TiV5C4 (P4/m)

This crystal was built from Nb3B2 (P4/mbm) by replacing B by C, then replacing 83.3% of the Nb by V in an ordered pattern, then replacing Nb by Ti.

The geometry is from r2SCAN (our DFT code, 500 eV cutoff) under symmetry constraints. Single-point runs followed with RPA@r2SCAN (VASP). Values from the hybrid HSE06 (our DFT code) and PBEsol (our DFT code) follow a separate relaxation.

Computing times, on virtual CPUs of a shared AMD EPYC server
Method | k-points | One run
r2SCAN (our DFT code) | 5×5×10 | 28 s on 1 CPU
r2SCAN (GPAW) | 5×5×10 | not given
PBEsol (our DFT code) | 5×5×10 | 16 s on 1 CPU
v2-sregTM (VASP) | 5×5×10 | not given
SCAN (GPAW) | 5×5×10 | not given
HSE06 (our DFT code) | 5×5×10 | 42 s on 4 CPUs
RPA@r2SCAN (VASP) | n/a | not given
One run is the wall time to compute the 10-atom cell from scratch, at fixed geometry with those k-points, plus any analysis of its bands, orbitals and charges, which differs between methods. The RPA's time for a cell covers about twenty starts of its program, on the primitive cell and several k-meshes, which count as one run.

The formation energy's elemental references include diamond-cubic C. The RPA's numerical error is about 5 meV per atom in a crystal with a clear gap and 15 in one without, or at times three times that, so it doesn't resolve smaller differences. HSE06 tends to make a metal's bands too wide and its moments too large, so a GGA is often nearer to measurement. The density of states is a broadened average over interpolated bands, and can be 20% or more from the value at the Fermi level itself.

Tetragonal, P4/m (No. 83), with a = 5.678 Å, c = 2.934 Å
C 4j (0.150, 0.355, 0)
Ti 1a (0, 0, 0)
V 1c (1/2, 1/2, 0), 4k (0.347, 0.158, 1/2)

Formation energy (eV/atom): r2SCAN gives −0.465, HSE06 gives −0.493, PBEsol gives −0.455, RPA@r2SCAN gives −0.384
Volume per atom (Å³): r2SCAN gives 9.46, HSE06 gives 9.25, PBEsol gives 9.25
Bulk modulus (GPa): PBEsol gives 291
Density of states at E_F (states/eV per atom): r2SCAN gives 0.51, HSE06 gives 0.36, PBEsol gives 0.52
Shear modulus (GPa): PBEsol gives 187
Debye temperature from elasticity (K): PBEsol gives 856

It has no band gap in r2SCAN, and the states at the Fermi level are mainly V d. It has none in HSE06 either. The machine-learned potential SevenNet-l3i5 disagrees on the shear modulus, giving 44 GPa. The tight-binding model GFN1-xTB disagrees on the shear modulus, giving 61 GPa.

At 0 K, PBEsol finds no imaginary vibration at the zone centre.